Computed properties of BaCaCdAs2 (Cmc21)

The starting structure is a calculated one, made by putting other elements into a structure from the Materials Project or the Crystallography Open Database and relaxing it with the learned potential PET-OMat.

Structure relaxed by HSE06 in our DFT code. Also run on that structure: G0W0@PBEsol (VASP). Relaxed separately: r2SCAN (our DFT code).

Computing times, on virtual CPUs of a shared AMD EPYC server
Method | k-points | One run
HSE06 (our DFT code) | 6×4×6 | 2.4 min on 8 CPUs
HSE06 (VASP) | 4×2×4 | not given
r2SCAN (our DFT code) | 6×4×6 | 3.1 min on 1 CPU
r2SCAN+D3(BJ)-ATM (our DFT code) | 6×4×6 | 83 s on 1 CPU
TASK (VASP) | 6×4×6 | not given
HISS (our DFT code) | 4×2×4 | 2 min on 2 CPUs
G0W0@PBEsol (VASP) | 4×3×4 | not given
One run is the wall time to compute the 10-atom cell from scratch, at fixed geometry with those k-points, plus any analysis of its bands, orbitals and charges, which differs between methods. Semilocal runs correct the energies, forces and stresses of HSE06 (VASP) and HISS (our DFT code) for a coarse k-mesh, and a single run's time leaves them out.

The G0W0@PBEsol gap is rough, as its basis and k-mesh aren't fully converged.

data_BaCaCdAs2
_symmetry_space_group_name_H-M 'Cmc21'
_symmetry_Int_Tables_number 36
_cell_length_a 4.462
_cell_length_b 17.833
_cell_length_c 7.173
_cell_angle_alpha 90
_cell_angle_beta 90
_cell_angle_gamma 90
loop_
_atom_site_label
_atom_site_fract_x
_atom_site_fract_y
_atom_site_fract_z
Ca1 0 0.0265 0.6893
As1 0 0.1673 0.4682
As2 0 0.444 0.4792
Cd1 0 0.5947 0.3591
Ba1 0 0.1981 0.0011

At 0 K, PBEsol in our DFT code finds no imaginary vibration at the zone centre.

Property | HSE06 | G0W0@PBEsol | r2SCAN
Band gap (eV) | 1.35 | 1.21 | 1.11
Formation energy (eV/atom) | −1.126 | n/a | −1.190
Volume per atom (Å³) | 28.54 | n/a | 28.47
Harmonic-mean electron mass (m_e) | n/a | n/a | 0.344
Harmonic-mean hole mass (m_e) | n/a | n/a | 0.27

In HSE06 the gap is direct; the valence edge is mainly As p; the conduction edge is mainly As s and Cd s. Local-orbital PBEsol in the program CP2K disagrees on the harmonic-mean electron mass, giving 0.099 m_e. BLYP in the program VASP disagrees on the harmonic-mean electron mass, giving 0.133 m_e.